Relaxed structures: SnGe3SSe3

A uniaxial stress strained SnGe3SSe3 along [001]. Positive strain is tensile. Indices refer to the conventional cell of the ordered crystal (Pm). The atoms and the rest of the lattice relaxed, so that the only stress is the imposed one.

SnGe3SSe3 (Pm), -1.5% uniaxial strain along [001], relaxed in rev-vdW-DF2 (VASP):
{"group": "Pm", "cell": {"a": 4.459, "b": 3.9, "c": 10.843, "beta": 90.2}, "sites": [["Ge", "1a", 0.6507, 0, 0.6137], ["Ge", "1b", 0.1097, 0.5, 0.8655], ["Ge", "1b", 0.3824, 0.5, 0.39], ["S", "1b", 0.9974, 0.5, 0.648], ["Se", "1a", 0.4943, 0, 0.8494], ["Se", "1a", 0.9984, 0, 0.368], ["Se", "1b", 0.4695, 0.5, 0.1556], ["Sn", "1a", 0.8975, 0, 0.11]]}

SnGe3SSe3 (Pm), +1.5% uniaxial strain along [001], relaxed in rev-vdW-DF2 (VASP):
{"group": "Pm", "cell": {"a": 4.399, "b": 3.906, "c": 11.174, "beta": 90.04}, "sites": [["Ge", "1a", 0.6476, 0, 0.3809], ["Ge", "1b", 0.1062, 0.5, 0.1389], ["Ge", "1b", 0.3826, 0.5, 0.6147], ["S", "1b", 0.0024, 0.5, 0.3514], ["Se", "1a", 0.4993, 0, 0.1514], ["Se", "1a", 0.9907, 0, 0.6339], ["Se", "1b", 0.4668, 0.5, 0.843], ["Sn", "1a", 0.9045, 0, 0.8858]]}

SnGe3SSe3 (Pm), +3% uniaxial strain along [001], relaxed in rev-vdW-DF2 (VASP):
{"group": "Pm", "cell": {"a": 4.379, "b": 3.909, "c": 11.339, "beta": 90.18}, "sites": [["Ge", "1a", 0.6469, 0, 0.3783], ["Ge", "1b", 0.105, 0.5, 0.141], ["Ge", "1b", 0.3821, 0.5, 0.6168], ["S", "1b", 0.0047, 0.5, 0.351], ["Se", "1a", 0.5013, 0, 0.152], ["Se", "1a", 0.9874, 0, 0.635], ["Se", "1b", 0.4657, 0.5, 0.8421], ["Sn", "1a", 0.9068, 0, 0.8837]]}

SnGe3SSe3 (Pm), +3% uniaxial strain along [001], other dimensions held, relaxed in rev-vdW-DF2 (VASP):
{"group": "Pm", "cell": {"a": 4.426, "b": 3.902, "c": 11.339, "beta": 90.09}, "sites": [["Ge", "1a", 0.6489, 0, 0.6215], ["Ge", "1b", 0.1094, 0.5, 0.8592], ["Ge", "1b", 0.3807, 0.5, 0.383], ["S", "1b", 0.0032, 0.5, 0.6495], ["Se", "1a", 0.5014, 0, 0.8472], ["Se", "1a", 0.9898, 0, 0.3649], ["Se", "1b", 0.4653, 0.5, 0.1578], ["Sn", "1a", 0.9013, 0, 0.1168]]}
